Relaxed structures: ZrTiAs2

In ZrTiAs2, every As atom was replaced by N or Sb. Each began in the structure of ZrTiAs2, and the atoms and the lattice relaxed within its symmetry.

ZrTiAs2 (R-3m), relaxed in PBEsol (our DFT code):
{"group": "R-3m", "cell": {"a": 3.728, "c": 18.182}, "sites": [["As", "6c", 0, 0, 0.2444], ["Ti", "3b", 0, 0, 0.5], ["Zr", "3a", 0, 0, 0]]}

ZrTiAs2 (R-3m), relaxed in LDA (GPAW):
{"group": "R-3m", "cell": {"a": 3.698, "c": 18.036}, "sites": [["As", "6c", 0, 0, 0.2444], ["Ti", "3b", 0, 0, 0.5], ["Zr", "3a", 0, 0, 0]]}

ZrTiAs2 (R-3m), relaxed in r2SCAN+SOC (our DFT code):
{"group": "R-3m", "cell": {"a": 3.767, "c": 18.373}, "sites": [["As", "6c", 0, 0, 0.2448], ["Ti", "3b", 0, 0, 0.5], ["Zr", "3a", 0, 0, 0]]}

ZrTiAs2 (R-3m), relaxed in OFR2 (VASP):
{"group": "R-3m", "cell": {"a": 3.747, "c": 18.269}, "sites": [["As", "6c", 0, 0, 0.2446], ["Ti", "3b", 0, 0, 0.5], ["Zr", "3a", 0, 0, 0]]}

ZrTiN2 (R-3m), relaxed in r2SCAN+SOC (our DFT code):
{"group": "R-3m", "cell": {"a": 3.13, "c": 15.255}, "sites": [["N", "6c", 0, 0, 0.2445], ["Ti", "3b", 0, 0, 0.5], ["Zr", "3a", 0, 0, 0]]}

ZrTiSb2 (R-3m), relaxed in PBEsol (our DFT code):
{"group": "R-3m", "cell": {"a": 3.994, "c": 19.584}, "sites": [["Sb", "6c", 0, 0, 0.2445], ["Ti", "3b", 0, 0, 0.5], ["Zr", "3a", 0, 0, 0]]}

ZrTiSb2 (R-3m), relaxed in LDA (GPAW):
{"group": "R-3m", "cell": {"a": 3.956, "c": 19.378}, "sites": [["Sb", "6c", 0, 0, 0.2445], ["Ti", "3b", 0, 0, 0.5], ["Zr", "3a", 0, 0, 0]]}

ZrTiSb2 (R-3m), relaxed in r2SCAN+SOC (our DFT code):
{"group": "R-3m", "cell": {"a": 4.042, "c": 19.799}, "sites": [["Sb", "6c", 0, 0, 0.2449], ["Ti", "3b", 0, 0, 0.5], ["Zr", "3a", 0, 0, 0]]}

ZrTiSb2 (R-3m), relaxed in OFR2 (VASP):
{"group": "R-3m", "cell": {"a": 4.013, "c": 19.667}, "sites": [["Sb", "6c", 0, 0, 0.2448], ["Ti", "3b", 0, 0, 0.5], ["Zr", "3a", 0, 0, 0]]}
